Relaxed structures: SnGe6Si

In SnGe6Si, one Si atom in 4 was replaced by Al or P. All runs used one cell of 32 atoms, in which the atoms and the lattice relaxed.

SnGe6Si (P3m1), relaxed in PBE (GPAW):
{"group": "P3m1", "cell": {"a": 4.125, "c": 13.531}, "sites": [["Ge", "1a", 0, 0, 0.4126], ["Ge", "1a", 0, 0, 0.5971], ["Ge", "1a", 0, 0, 0.8937], ["Ge", "1b", "1/3", "2/3", 0.168], ["Ge", "1b", "1/3", "2/3", 0.3528], ["Ge", "1c", "2/3", "1/3", 0.8334], ["Si", "1c", "2/3", "1/3", 0.6516], ["Sn", "1a", 0, 0, 0.0909]]}

Al substituting for Si in SnGe6Si (P3m1), 1 in 4, relaxed in PBE (GPAW):
{"group": "P3m1", "cell": {"a": 8.239, "c": 13.607}, "sites": [["Al", "1a", 0, 0, 0.349], ["Ge", "1a", 0, 0, 0.1654], ["Ge", "1b", "1/3", "2/3", 0.1084], ["Ge", "1b", "1/3", "2/3", 0.402], ["Ge", "1b", "1/3", "2/3", 0.5861], ["Ge", "1c", "2/3", "1/3", 0.6496], ["Ge", "1c", "2/3", "1/3", 0.8305], ["Ge", "3d", 0.1664, 0.3327, 0.6467], ["Ge", "3d", 0.1669, 0.3338, 0.8304], ["Ge", "3d", 0.332, 0.166, 0.1053], ["Ge", "3d", 0.335, 0.1675, 0.4031], ["Ge", "3d", 0.3365, 0.1683, 0.586], ["Ge", "3d", 0.5009, 0.0018, 0.168], ["Si", "3d", 0.5023, 0.0047, 0.3499], ["Sn", "1b", "1/3", "2/3", 0.9115], ["Sn", "3d", 0.3342, 0.1671, 0.9099]]}

P substituting for Si in SnGe6Si (P3m1), 1 in 4, relaxed in PBE (GPAW):
{"group": "P3m1", "cell": {"a": 8.27, "c": 13.482}, "sites": [["Ge", "1a", 0, 0, 0.1684], ["Ge", "1b", "1/3", "2/3", 0.1049], ["Ge", "1b", "1/3", "2/3", 0.4041], ["Ge", "1b", "1/3", "2/3", 0.589], ["Ge", "1c", "2/3", "1/3", 0.645], ["Ge", "1c", "2/3", "1/3", 0.8332], ["Ge", "3d", 0.0006, 0.5003, 0.1656], ["Ge", "3d", 0.1661, 0.3323, 0.8326], ["Ge", "3d", 0.1666, 0.3332, 0.6469], ["Ge", "3d", 0.3316, 0.1658, 0.5872], ["Ge", "3d", 0.3338, 0.1669, 0.1082], ["Ge", "3d", 0.3379, 0.1689, 0.4021], ["P", "1a", 0, 0, 0.3491], ["Si", "3d", 0.002, 0.501, 0.3468], ["Sn", "1b", "1/3", "2/3", 0.9074], ["Sn", "3d", 0.3326, 0.1663, 0.9101]]}
